Relaxed structures: Hf2CoNi3Si4

Biaxial strain was applied to Hf2CoNi3Si4 in the (100) plane. Positive strain is tensile. Indices refer to the conventional cell of the ordered crystal (C222). On the tetragonal axes of the simpler crystal in which Co and Ni aren't told apart, (100) is of the type {110}. The atoms and the rest of the lattice relaxed, so that the only stress is the imposed one.

Hf2CoNi3Si4 (C222), -0.75% biaxial strain in the (100) plane, spin-polarized, relaxed in PBE (VASP):
{"group": "C222", "cell": {"a": 5.327, "b": 9.63, "c": 5.251}, "sites": [["Co", "2d", 0, 0, 0.5], ["Hf", "4k", 0.25, 0.25, 0.7484], ["Ni", "2a", 0, 0, 0], ["Ni", "2b", 0, 0.5, 0], ["Ni", "2c", 0, 0.5, 0.5], ["Si", "8l", 0.2485, 0.1308, 0.2509]]}

Hf2CoNi3Si4 (C222), -1.5% biaxial strain in the (100) plane, spin-polarized, relaxed in PBE (VASP):
{"group": "C222", "cell": {"a": 5.365, "b": 9.557, "c": 5.211}, "sites": [["Co", "2d", 0, 0, 0.5], ["Hf", "4k", 0.25, 0.25, 0.7485], ["Ni", "2a", 0, 0, 0], ["Ni", "2b", 0, 0.5, 0], ["Ni", "2c", 0, 0.5, 0.5], ["Si", "8l", 0.2484, 0.1305, 0.2508]]}

Hf2CoNi3Si4 (C222), -2.25% biaxial strain in the (100) plane, spin-polarized, relaxed in PBE (VASP):
{"group": "C222", "cell": {"a": 5.411, "b": 9.484, "c": 5.171}, "sites": [["Co", "2d", 0, 0, 0.5], ["Hf", "4k", 0.25, 0.25, 0.7487], ["Ni", "2a", 0, 0, 0], ["Ni", "2b", 0, 0.5, 0], ["Ni", "2c", 0, 0.5, 0.5], ["Si", "8l", 0.2484, 0.13, 0.2509]]}

Hf2CoNi3Si4 (C222), -2.25% biaxial strain in the (100) plane, other dimensions held, spin-polarized, relaxed in PBE (VASP):
{"group": "C222", "cell": {"a": 5.292, "b": 9.484, "c": 5.171}, "sites": [["Co", "2d", 0, 0, 0.5], ["Hf", "4k", 0.25, 0.25, 0.7487], ["Ni", "2a", 0, 0, 0], ["Ni", "2b", 0, 0.5, 0], ["Ni", "2c", 0, 0.5, 0.5], ["Si", "8l", 0.2485, 0.1309, 0.2508]]}
